Relaxed structures: Sc2RhGa3

Films of Sc2RhGa3 with (10-10) faces were cut to different thicknesses. Each has the bulk's composition, and bare surfaces. Indices refer to the conventional cell of the ordered crystal (P63/mmc). The in-plane lattice was held at the bulk's, and all atoms relaxed.

Sc2RhGa3 (P63/mmc), relaxed in r2SCAN+rVV10:
{"group": "P6_3/mmc", "cell": {"a": 5.235, "c": 8.321}, "sites": [["Ga", "6h", 0.1687, 0.3374, 0.75], ["Rh", "2a", 0, 0, 0], ["Sc", "4f", "1/3", "2/3", 0.0538]]}

The (10-10) surface of Sc2RhGa3 (P63/mmc), 4.5 Å film, relaxed in r2SCAN:
12
Lattice="5.2545 0 0 0 8.3416 0 0 0 16.0563" pbc="T T F"
Ga 2.627 2.085 6.312
Sc 0 0.442 6.573
Sc 0 3.729 6.573
Ga 1.285 6.256 7.343
Ga 3.97 6.256 7.343
Rh 2.627 0 8.028
Rh 2.627 4.171 8.028
Ga 1.285 2.085 8.714
Ga 3.97 2.085 8.714
Sc 0 4.612 9.484
Sc 0 7.9 9.484
Ga 2.627 6.256 9.744

The (10-10) surface of Sc2RhGa3 (P63/mmc), 4.5 Å film, relaxed in PBEsol:
12
Lattice="5.2277 0 0 0 8.2816 0 0 0 16.0563" pbc="T T F"
Ga 2.614 2.07 6.328
Sc 0 0.445 6.594
Sc 0 3.696 6.594
Ga 1.275 6.211 7.33
Ga 3.953 6.211 7.33
Rh 2.614 0 8.028
Rh 2.614 4.141 8.028
Ga 1.275 2.07 8.727
Ga 3.953 2.07 8.727
Sc 0 4.586 9.462
Sc 0 7.836 9.462
Ga 2.614 6.211 9.728

The (10-10) surface of Sc2RhGa3 (P63/mmc), 4.5 Å film, relaxed in r2SCAN+rVV10:
12
Lattice="5.2353 0 0 0 8.3217 0 0 0 16.0563" pbc="T T F"
Ga 2.618 2.08 6.317
Sc 0 0.44 6.571
Sc 0 3.721 6.571
Ga 1.28 6.241 7.338
Ga 3.955 6.241 7.338
Rh 2.618 0 8.028
Rh 2.618 4.161 8.028
Ga 1.28 2.08 8.718
Ga 3.955 2.08 8.718
Sc 0 4.6 9.486
Sc 0 7.882 9.486
Ga 2.618 6.241 9.739

The (10-10) surface of Sc2RhGa3 (P63/mmc), 9.1 Å film, relaxed in r2SCAN:
24
Lattice="5.2545 0 0 0 8.3416 0 0 0 20.5837" pbc="T T F"
Ga 2.627 2.085 6.332
Sc 0 0.475 6.612
Sc 0 3.696 6.612
Ga 1.274 6.256 7.258
Ga 3.981 6.256 7.258
Rh 2.627 4.206 8.075
Rh 2.627 8.306 8.075
Ga 1.304 2.085 8.707
Ga 3.951 2.085 8.707
Sc 0 4.636 9.623
Ga 2.627 6.256 9.586
Sc 0 7.877 9.623
Sc 2.627 0.465 10.961
Ga 0 2.085 10.997
Sc 2.627 3.706 10.961
Ga 1.323 6.256 11.876
Ga 3.931 6.256 11.876
Rh 0 0.036 12.509
Rh 0 4.135 12.509
Ga 1.354 2.085 13.325
Ga 3.901 2.085 13.325
Sc 2.627 4.646 13.971
Sc 2.627 7.867 13.971
Ga 0 6.256 14.251

The (10-10) surface of Sc2RhGa3 (P63/mmc), 9.1 Å film, relaxed in PBEsol:
24
Lattice="5.2277 0 0 0 8.2816 0 0 0 20.5837" pbc="T T F"
Ga 2.614 2.07 6.355
Sc 0 0.474 6.643
Sc 0 3.667 6.643
Ga 1.267 6.211 7.255
Ga 3.96 6.211 7.255
Rh 2.614 4.174 8.076
Rh 2.614 8.248 8.076
Ga 1.295 2.07 8.725
Ga 3.933 2.07 8.725
Sc 0 4.597 9.627
Ga 2.614 6.211 9.584
Sc 0 7.826 9.627
Sc 2.614 0.456 10.957
Ga 0 2.07 10.999
Sc 2.614 3.685 10.957
Ga 1.319 6.211 11.858
Ga 3.909 6.211 11.858
Rh 0 0.033 12.508
Rh 0 4.107 12.508
Ga 1.346 2.07 13.329
Ga 3.881 2.07 13.329
Sc 2.614 4.615 13.941
Sc 2.614 7.808 13.941
Ga 0 6.211 14.228

The (10-10) surface of Sc2RhGa3 (P63/mmc), 9.1 Å film, relaxed in r2SCAN+rVV10:
24
Lattice="5.2353 0 0 0 8.3217 0 0 0 20.5837" pbc="T T F"
Ga 2.618 2.08 6.343
Sc 0 0.474 6.616
Sc 0 3.687 6.616
Ga 1.269 6.241 7.264
Ga 3.966 6.241 7.264
Rh 2.618 4.196 8.082
Rh 2.618 8.287 8.082
Ga 1.299 2.08 8.714
Ga 3.937 2.08 8.714
Sc 0 4.626 9.621
Ga 2.618 6.241 9.589
Sc 0 7.857 9.621
Sc 2.618 0.465 10.963
Ga 0 2.08 10.994
Sc 2.618 3.696 10.963
Ga 1.319 6.241 11.869
Ga 3.916 6.241 11.869
Rh 0 0.035 12.502
Rh 0 4.126 12.502
Ga 1.349 2.08 13.319
Ga 3.887 2.08 13.319
Sc 2.618 4.635 13.968
Sc 2.618 7.847 13.968
Ga 0 6.241 14.241

The (10-10) surface of Sc2RhGa3 (P63/mmc), 13.6 Å film, relaxed in r2SCAN:
36
Lattice="5.2545 0 0 0 8.3416 0 0 0 25.111" pbc="T T F"
Ga 2.627 2.085 6.326
Sc 0 0.478 6.59
Sc 0 3.693 6.59
Ga 1.273 6.256 7.24
Ga 3.981 6.256 7.24
Rh 2.627 4.2 8.061
Rh 2.627 8.312 8.061
Ga 1.309 2.085 8.716
Ga 3.945 2.085 8.716
Sc 0 4.626 9.564
Ga 2.627 6.256 9.559
Sc 0 7.887 9.564
Sc 2.627 0.451 11.012
Ga 0 2.085 11.002
Sc 2.627 3.719 11.012
Ga 1.332 6.256 11.81
Ga 3.922 6.256 11.81
Rh 0 0 12.555
Rh 0 4.171 12.555
Ga 1.332 2.085 13.301
Ga 3.922 2.085 13.301
Sc 2.627 4.622 14.099
Ga 0 6.256 14.109
Sc 2.627 7.89 14.099
Sc 0 0.455 15.547
Sc 0 3.716 15.547
Ga 2.627 2.085 15.552
Ga 1.309 6.256 16.395
Ga 3.945 6.256 16.395
Rh 2.627 0.029 17.05
Rh 2.627 4.142 17.05
Ga 1.273 2.085 17.871
Ga 3.981 2.085 17.871
Sc 0 4.649 18.521
Sc 0 7.864 18.521
Ga 2.627 6.256 18.785

The (10-10) surface of Sc2RhGa3 (P63/mmc), 13.6 Å film, relaxed in PBEsol:
36
Lattice="5.2277 0 0 0 8.2816 0 0 0 25.111" pbc="T T F"
Ga 2.614 2.07 6.36
Sc 0 0.478 6.634
Sc 0 3.663 6.634
Ga 1.267 6.211 7.251
Ga 3.961 6.211 7.251
Rh 2.614 4.169 8.074
Rh 2.614 8.254 8.074
Ga 1.3 2.07 8.743
Ga 3.927 2.07 8.743
Sc 0 4.589 9.581
Ga 2.614 6.211 9.568
Sc 0 7.833 9.581
Sc 2.614 0.443 11.019
Ga 0 2.07 11.01
Sc 2.614 3.698 11.019
Ga 1.327 6.211 11.81
Ga 3.901 6.211 11.81
Rh 0 0 12.555
Rh 0 4.141 12.555
Ga 1.327 2.07 13.301
Ga 3.901 2.07 13.301
Sc 2.614 4.584 14.092
Ga 0 6.211 14.101
Sc 2.614 7.839 14.092
Sc 0 0.448 15.53
Ga 2.614 2.07 15.543
Sc 0 3.692 15.53
Ga 1.3 6.211 16.368
Ga 3.927 6.211 16.368
Rh 2.614 0.028 17.037
Rh 2.614 4.113 17.037
Ga 1.267 2.07 17.86
Ga 3.961 2.07 17.86
Sc 0 4.619 18.477
Sc 0 7.803 18.477
Ga 2.614 6.211 18.751

The (10-10) surface of Sc2RhGa3 (P63/mmc), 13.6 Å film, relaxed in r2SCAN+rVV10:
36
Lattice="5.2353 0 0 0 8.3217 0 0 0 25.111" pbc="T T F"
Ga 2.618 2.08 6.344
Sc 0 0.477 6.601
Sc 0 3.684 6.601
Ga 1.269 6.241 7.254
Ga 3.966 6.241 7.254
Rh 2.618 4.189 8.076
Rh 2.618 8.293 8.076
Ga 1.304 2.08 8.73
Ga 3.932 2.08 8.73
Sc 0 4.616 9.572
Ga 2.618 6.241 9.569
Sc 0 7.866 9.572
Sc 2.618 0.452 11.018
Ga 0 2.08 11.006
Sc 2.618 3.709 11.018
Ga 1.328 6.241 11.812
Ga 3.908 6.241 11.812
Rh 0 0 12.555
Rh 0 4.161 12.555
Ga 1.328 2.08 13.299
Ga 3.908 2.08 13.299
Sc 2.618 4.613 14.093
Ga 0 6.241 14.105
Sc 2.618 7.869 14.093
Sc 0 0.455 15.539
Ga 2.618 2.08 15.542
Sc 0 3.705 15.539
Ga 1.304 6.241 16.381
Ga 3.932 6.241 16.381
Rh 2.618 0.028 17.035
Rh 2.618 4.132 17.035
Ga 1.269 2.08 17.857
Ga 3.966 2.08 17.857
Sc 0 4.638 18.51
Sc 0 7.844 18.51
Ga 2.618 6.241 18.767
